Relaxed structures: Hf3Mn2Pd

In Hf3Mn2Pd, every Hf atom was replaced by Sc, Ti, Zr or Nb. Each began in the structure of Hf3Mn2Pd, and the atoms and the lattice relaxed within its symmetry.

Hf3Mn2Pd (P4/mmm), relaxed in BLYP (VASP):
{"group": "P4/mmm", "cell": {"a": 3.244, "c": 9.806}, "sites": [["Hf", "1a", 0, 0, 0], ["Hf", "2g", 0, 0, 0.3154], ["Mn", "2h", 0.5, 0.5, 0.1687], ["Pd", "1d", 0.5, 0.5, 0.5]]}

Hf3Mn2Pd (P4/mmm), relaxed in r2SCAN-L (VASP):
{"group": "P4/mmm", "cell": {"a": 3.203, "c": 9.628}, "sites": [["Hf", "1a", 0, 0, 0], ["Hf", "2g", 0, 0, 0.317], ["Mn", "2h", 0.5, 0.5, 0.1693], ["Pd", "1d", 0.5, 0.5, 0.5]]}

Hf3Mn2Pd (P4/mmm), relaxed in HSE06 (our DFT code):
{"group": "P4/mmm", "cell": {"a": 3.208, "c": 9.616}, "sites": [["Hf", "1a", 0, 0, 0], ["Hf", "2g", 0, 0, 0.3163], ["Mn", "2h", 0.5, 0.5, 0.1699], ["Pd", "1d", 0.5, 0.5, 0.5]]}

Hf3Mn2Pd (P4/mmm), relaxed in vdW-DF-C09 (SIESTA):
{"group": "P4/mmm", "cell": {"a": 3.173, "c": 9.57}, "sites": [["Hf", "1a", 0, 0, 0], ["Hf", "2g", 0, 0, 0.3179], ["Mn", "2h", 0.5, 0.5, 0.1684], ["Pd", "1d", 0.5, 0.5, 0.5]]}

Sc3Mn2Pd (P4/mmm), spin-polarized, unstable to distortion according to a learned potential, relaxed in r2SCAN (our DFT code):
{"group": "P4/mmm", "cell": {"a": 3.363, "c": 9.936}, "sites": [["Mn", "2h", 0.5, 0.5, 0.1665], ["Pd", "1d", 0.5, 0.5, 0.5], ["Sc", "1a", 0, 0, 0], ["Sc", "2g", 0, 0, 0.3384]]}

Sc3Mn2Pd (P4/mmm), spin-polarized, unstable to distortion according to a learned potential, relaxed in BLYP (VASP) (doubtful):
{"group": "P4/mmm", "cell": {"a": 3.371, "c": 9.598}, "sites": [["Mn", "2h", 0.5, 0.5, 0.152], ["Pd", "1d", 0.5, 0.5, 0.5], ["Sc", "1a", 0, 0, 0], ["Sc", "2g", 0, 0, 0.3253]]}

Sc3Mn2Pd (P4/mmm), spin-polarized, unstable to distortion according to a learned potential, relaxed in HSE06 (our DFT code):
{"group": "P4/mmm", "cell": {"a": 3.428, "c": 10.073}, "sites": [["Mn", "2h", 0.5, 0.5, 0.1714], ["Pd", "1d", 0.5, 0.5, 0.5], ["Sc", "1a", 0, 0, 0], ["Sc", "2g", 0, 0, 0.344]]}

Ti3Mn2Pd (P4/mmm), relaxed in BLYP (VASP):
{"group": "P4/mmm", "cell": {"a": 3.058, "c": 9.342}, "sites": [["Mn", "2h", 0.5, 0.5, 0.166], ["Pd", "1d", 0.5, 0.5, 0.5], ["Ti", "1a", 0, 0, 0], ["Ti", "2g", 0, 0, 0.3091]]}

Ti3Mn2Pd (P4/mmm), relaxed in r2SCAN-L (VASP):
{"group": "P4/mmm", "cell": {"a": 3.017, "c": 9.187}, "sites": [["Mn", "2h", 0.5, 0.5, 0.1671], ["Pd", "1d", 0.5, 0.5, 0.5], ["Ti", "1a", 0, 0, 0], ["Ti", "2g", 0, 0, 0.3114]]}

Ti3Mn2Pd (P4/mmm), relaxed in HSE06 (our DFT code):
{"group": "P4/mmm", "cell": {"a": 3.005, "c": 9.15}, "sites": [["Mn", "2h", 0.5, 0.5, 0.1672], ["Pd", "1d", 0.5, 0.5, 0.5], ["Ti", "1a", 0, 0, 0], ["Ti", "2g", 0, 0, 0.3097]]}

Zr3Mn2Pd (P4/mmm), relaxed in BLYP (VASP):
{"group": "P4/mmm", "cell": {"a": 3.274, "c": 9.929}, "sites": [["Mn", "2h", 0.5, 0.5, 0.1684], ["Pd", "1d", 0.5, 0.5, 0.5], ["Zr", "1a", 0, 0, 0], ["Zr", "2g", 0, 0, 0.3158]]}

Zr3Mn2Pd (P4/mmm), relaxed in r2SCAN-L (VASP):
{"group": "P4/mmm", "cell": {"a": 3.239, "c": 9.742}, "sites": [["Mn", "2h", 0.5, 0.5, 0.1695], ["Pd", "1d", 0.5, 0.5, 0.5], ["Zr", "1a", 0, 0, 0], ["Zr", "2g", 0, 0, 0.318]]}

Zr3Mn2Pd (P4/mmm), relaxed in HSE06 (our DFT code):
{"group": "P4/mmm", "cell": {"a": 3.232, "c": 9.696}, "sites": [["Mn", "2h", 0.5, 0.5, 0.1701], ["Pd", "1d", 0.5, 0.5, 0.5], ["Zr", "1a", 0, 0, 0], ["Zr", "2g", 0, 0, 0.3174]]}

Nb3Mn2Pd (P4/mmm), relaxed in r2SCAN (our DFT code):
{"group": "P4/mmm", "cell": {"a": 2.971, "c": 10.196}, "sites": [["Mn", "2h", 0.5, 0.5, 0.1517], ["Nb", "1a", 0, 0, 0], ["Nb", "2g", 0, 0, 0.3051], ["Pd", "1d", 0.5, 0.5, 0.5]]}

Nb3Mn2Pd (P4/mmm), relaxed in BLYP (VASP):
{"group": "P4/mmm", "cell": {"a": 3.021, "c": 10.413}, "sites": [["Mn", "2h", 0.5, 0.5, 0.151], ["Nb", "1a", 0, 0, 0], ["Nb", "2g", 0, 0, 0.3032], ["Pd", "1d", 0.5, 0.5, 0.5]]}

Nb3Mn2Pd (P4/mmm), relaxed in r2SCAN-L (VASP):
{"group": "P4/mmm", "cell": {"a": 2.978, "c": 10.247}, "sites": [["Mn", "2h", 0.5, 0.5, 0.1517], ["Nb", "1a", 0, 0, 0], ["Nb", "2g", 0, 0, 0.3049], ["Pd", "1d", 0.5, 0.5, 0.5]]}

Nb3Mn2Pd (P4/mmm), relaxed in HSE06 (our DFT code):
{"group": "P4/mmm", "cell": {"a": 2.975, "c": 10.114}, "sites": [["Mn", "2h", 0.5, 0.5, 0.1531], ["Nb", "1a", 0, 0, 0], ["Nb", "2g", 0, 0, 0.3047], ["Pd", "1d", 0.5, 0.5, 0.5]]}

Nb3Mn2Pd (P4/mmm), relaxed in vdW-DF-C09 (SIESTA):
{"group": "P4/mmm", "cell": {"a": 2.952, "c": 10.146}, "sites": [["Mn", "2h", 0.5, 0.5, 0.1513], ["Nb", "1a", 0, 0, 0], ["Nb", "2g", 0, 0, 0.3063], ["Pd", "1d", 0.5, 0.5, 0.5]]}

Ti3Mn2Pd (P4/mmm), held on the lattice of Hf3Mn2Pd, relaxed in BLYP (VASP):
{"group": "P4/mmm", "cell": {"a": 3.244, "c": 9.807}, "sites": [["Mn", "2h", 0.5, 0.5, 0.1662], ["Pd", "1d", 0.5, 0.5, 0.5], ["Ti", "1a", 0, 0, 0], ["Ti", "2g", 0, 0, 0.3044]]}

Ti3Mn2Pd (P4/mmm), held on the lattice of Hf3Mn2Pd, relaxed in r2SCAN-L (VASP):
{"group": "P4/mmm", "cell": {"a": 3.204, "c": 9.626}, "sites": [["Mn", "2h", 0.5, 0.5, 0.1669], ["Pd", "1d", 0.5, 0.5, 0.5], ["Ti", "1a", 0, 0, 0], ["Ti", "2g", 0, 0, 0.3078]]}

Ti3Mn2Pd (P4/mmm), held on the lattice of Hf3Mn2Pd, relaxed in HSE06 (our DFT code):
{"group": "P4/mmm", "cell": {"a": 3.208, "c": 9.617}, "sites": [["Mn", "2h", 0.5, 0.5, 0.1675], ["Pd", "1d", 0.5, 0.5, 0.5], ["Ti", "1a", 0, 0, 0], ["Ti", "2g", 0, 0, 0.3057]]}
